HfNbSi2O7 (C2)

HfNbSi2O7 was built from HfVSi2O7 (C2) by replacing V by Nb.

Our DFT code relaxed the cell in r2SCAN, with our DFT code's soft PAW datasets, plane waves to 500 eV, Gaussian smearing of 0.1 eV. That geometry also served for PBEsol+SOC (VASP) and LDA (VASP). A copy was also relaxed with the machine-learned potential CHGNet 0.3.0.

Computing times, on virtual CPUs of a shared AMD EPYC server
Method | k-points | One run
r2SCAN (our DFT code) | 7×7×7 | 1.8 min on 1 CPU
PBEsol+SOC (VASP) | 7×7×7 | not given
LDA (VASP) | 7×7×7 | not given
rSCAN (VASP) | 7×7×7 | not given
TM (VASP) | 7×7×7 | not given
HSE06 (our DFT code) | 7×7×7 | 87 s on 6 CPUs
CHGNet 0.3.0 | n/a | under 1 s on 1 CPU
One run is the wall time to compute the 11-atom cell from scratch, at fixed geometry with those k-points, plus any analysis of its bands, orbitals and charges, which differs between methods.

The density of states is a broadened average over interpolated bands, and can be 20% or more from the value at the Fermi level itself.

Property | Method and value
Formation energy (eV/atom) | r2SCAN gives −2.839
Volume per atom (Å³) | r2SCAN gives 11.83, CHGNet 0.3.0 gives 12.17
Bulk modulus (GPa) | CHGNet 0.3.0 gives 117
Density of states within 0.4 eV of E_F (states/eV per atom) | r2SCAN gives 0.27, PBEsol+SOC gives 0.32, LDA gives 0.34
Highest phonon at Γ (cm⁻¹) | r2SCAN gives 1182, CHGNet 0.3.0 gives 1058

It has no band gap in r2SCAN, and the states at the Fermi level are mainly Nb d. It has none in HSE06 either. PBEsol+DMFT in the program w2dynamics has no result, as its Monte Carlo chains stayed in different states.

At 0 K, r2SCAN finds no imaginary vibration at the zone centre.

{"space_group": "C2 (No. 5)", "abc_angstrom": [6.627, 7.925, 5.017], "angles": [90, 98.88, 90], "sites": [["O", "2b", 0, 0.684, 0.5], ["O", "4c", 0.1221, 0.1865, 0.3116], ["O", "4c", 0.239, 0.8492, 0.2137], ["O", "4c", 0.2475, 0.5163, 0.2271], ["Si", "4c", 0.2797, 0.1845, 0.5942], ["Nb", "2a", 0, 0.3535, 0], ["Hf", "2a", 0, 0.0184, 0]]}